Relaxed structures: In3Ga4P7

The amount of Si in In3Ga4P7 was varied, by putting it in place of one P atom (site 4 of 7) in cells of 42 and 14 atoms. In each cell the atoms and the lattice relaxed.

In3Ga4P7 (R3m), relaxed in HSE06:
{"group": "R3m", "cell": {"a": 3.995, "c": 68.793}, "sites": [["Ga", "3a", 0, 0, 0.1456], ["Ga", "3a", 0, 0, 0.5694], ["Ga", "3a", 0, 0, 0.8575], ["Ga", "3a", 0, 0, 0.9988], ["In", "3a", 0, 0, 0.2839], ["In", "3a", 0, 0, 0.4308], ["In", "3a", 0, 0, 0.7133], ["P", "3a", 0, 0, 0.1113], ["P", "3a", 0, 0, 0.2469], ["P", "3a", 0, 0, 0.3939], ["P", "3a", 0, 0, 0.5349], ["P", "3a", 0, 0, 0.6762], ["P", "3a", 0, 0, 0.823], ["P", "3a", 0, 0, 0.9645]]}

Si substituting for P (site 4 of 7) in In3Ga4P7 (R3m), 4.76% Si, relaxed in r2SCAN:
42
Lattice="5.9936 3.4604 -0.0154 -0.0003 -6.9203 0.0077 -1.9538 -1.1281 -22.929" pbc="T T T"
P 2.043 -3.434 -22.288
P 0.045 0.026 -22.288
P 4.042 0.027 -22.304
In 4.042 0.027 -19.751
In 2.043 -3.434 -19.73
In 0.045 0.026 -19.73
P 0.045 -2.281 -18.766
P 4.042 -2.274 -18.778
P 2.05 1.178 -18.778
In 0.028 -2.291 -16.219
In 4.035 -2.268 -16.234
In 2.051 1.168 -16.234
P 0.06 -4.6 -15.263
P 4.037 -4.568 -15.27
P 2.029 -1.135 -15.259
Ga 0.023 -4.601 -12.885
Ga 2.01 -1.146 -12.879
Ga 4.018 2.321 -12.9
P 0.025 -6.904 -12.179
P 2.024 -3.447 -12.187
Si 4.026 0.017 -12.189
Ga 0.009 -6.913 -9.805
Ga 2.008 -3.456 -9.812
Ga 3.995 0 -9.801
P 0.014 -2.299 -9.056
P 4.005 -2.307 -9.054
P 2.002 -5.758 -9.047
Ga 1.994 -5.761 -6.691
Ga 0.008 -2.302 -6.696
Ga 3.999 -2.312 -6.699
P 2.007 -1.148 -5.957
P 4.001 2.304 -5.962
P 0 -4.607 -5.946
In -0.001 -4.611 -3.4
In 1.999 -1.153 -3.408
In 3.998 2.305 -3.415
P 0.003 -6.918 -2.438
P 2.002 -3.459 -2.446
P 3.998 0.001 -2.448
Ga 0 -6.919 -0.086
Ga 1.999 -3.461 -0.094
Ga 3.994 -0.001 -0.097

Si substituting for P (site 4 of 7) in In3Ga4P7 (R3m), 4.76% Si, relaxed in PBEsol:
42
Lattice="5.9718 3.4478 -0.0173 -0.0003 -6.8951 0.0087 -1.9409 -1.1206 -22.8353" pbc="T T T"
P 0.05 -6.866 -22.187
P 2.041 -3.419 -22.196
P 4.033 0.03 -22.216
In 2.04 -3.419 -19.651
In 0.05 0.029 -19.651
In 4.033 0.03 -19.676
P 0.05 -2.269 -18.689
P 4.033 -2.261 -18.703
P 2.049 1.176 -18.703
In 0.032 -2.28 -16.155
In 4.024 -2.256 -16.172
In 2.049 1.165 -16.172
P 0.065 -4.581 -15.2
P 4.027 -4.548 -15.208
P 2.026 -1.129 -15.196
Ga 0.029 -4.584 -12.829
Ga 4.006 -4.578 -12.837
Ga 2.004 -1.142 -12.822
P 0.027 -6.877 -12.132
P 2.02 -3.433 -12.141
Si 4.014 0.019 -12.144
Ga 0.011 -6.887 -9.763
Ga 2.003 -3.442 -9.772
Ga 3.983 0.001 -9.761
P 1.998 -5.736 -9.011
P 0.016 -2.289 -9.022
P 3.993 -2.297 -9.02
Ga 1.988 -5.738 -6.661
Ga 0.01 -2.293 -6.666
Ga 3.986 -2.304 -6.669
P 0.001 -4.589 -5.921
P 2.002 -1.143 -5.933
P 3.989 2.296 -5.938
In -0.001 -4.593 -3.387
In 1.992 -1.148 -3.397
In 3.984 2.296 -3.404
P 0.004 -6.892 -2.429
P 1.995 -3.446 -2.437
P 3.984 0.002 -2.439
Ga -0.001 -6.894 -0.081
Ga 1.992 -3.449 -0.09
Ga 3.978 -0.002 -0.093

Si substituting for P (site 4 of 7) in In3Ga4P7 (R3m), 4.76% Si, relaxed in HSE06:
42
Lattice="5.9988 3.4634 0.0002 -0.0001 -6.9267 -0.0001 -2.0004 -1.1549 -22.9759" pbc="T T T"
P 1.998 -3.464 -22.323
P -0.002 0 -22.323
P 3.998 0 -22.332
In 1.999 -3.464 -19.771
In -0.001 0 -19.771
In 3.999 0 -19.784
P -0.005 -2.312 -18.815
P 3.998 -2.305 -18.815
P 2.003 1.151 -18.815
In -0.014 -2.317 -16.276
In 3.999 -2.293 -16.276
In 2.013 1.146 -16.276
P 0.016 -4.628 -15.308
P 3.999 -4.599 -15.308
P 1.983 -1.164 -15.309
Ga 0.006 -4.622 -12.931
Ga 3.998 -4.61 -12.931
Ga 1.992 -1.159 -12.931
P 1.999 -3.464 -12.205
P -0.001 -0.001 -12.205
Si 3.998 0 -12.191
Ga 2 -3.463 -9.817
Ga 0 0 -9.817
Ga 3.999 0 -9.8
P 1.994 -5.769 -9.058
P 0.006 -2.306 -9.058
P 3.999 -2.316 -9.058
Ga 1.992 -5.768 -6.693
Ga 0.007 -2.305 -6.694
Ga 3.999 -2.317 -6.693
P -0.005 -4.615 -5.949
P 2.004 -1.152 -5.949
P 3.999 2.303 -5.948
In -0.001 -4.616 -3.403
In 2.001 -1.153 -3.403
In 4 2.307 -3.402
P 2 -3.463 -2.451
P 0 0.001 -2.451
P 3.999 0 -2.446
Ga 0 -6.925 -0.092
Ga 2.001 -3.464 -0.092
Ga 3.998 -0.001 -0.089

Si substituting for P (site 4 of 7) in In3Ga4P7 (R3m), 14.3% Si, relaxed in r2SCAN:
14
Lattice="-1.9979 -3.4604 0 3.9997 -0.0023 0.0022 -1.9878 1.1477 23.1054" pbc="T T T"
P 0 -2.307 0.638
In 0 -2.307 3.194
P 2 -1.155 4.157
In 2.004 -1.157 6.699
P 0.005 -0.003 7.675
Ga 0.01 -0.006 10.021
Si 0.017 -2.317 10.879
Ga 0.01 -2.312 13.293
P -1.991 -1.158 14.052
Ga -1.993 -1.156 16.41
P 0.007 -0.004 17.149
In 0.009 -0.005 19.698
P 0.011 -2.313 20.657
Ga 0.013 -2.314 23.01

Si substituting for P (site 4 of 7) in In3Ga4P7 (R3m), 14.3% Si, relaxed in PBEsol:
14
Lattice="-1.9912 -3.4488 0 3.9856 -0.0019 0.002 -1.9815 1.144 22.9985" pbc="T T T"
P 0 -2.299 0.636
In 0 -2.299 3.18
P 1.993 -1.151 4.138
In 1.999 -1.154 6.67
P 0.006 -0.004 7.643
Ga 0.012 -0.007 9.985
Si 0.017 -2.309 10.821
Ga 0.007 -2.303 13.231
P -1.986 -1.153 13.981
Ga -1.988 -1.152 16.335
P 0.005 -0.003 17.066
In 0.008 -0.005 19.603
P 0.01 -2.305 20.559
Ga 0.012 -2.306 22.907
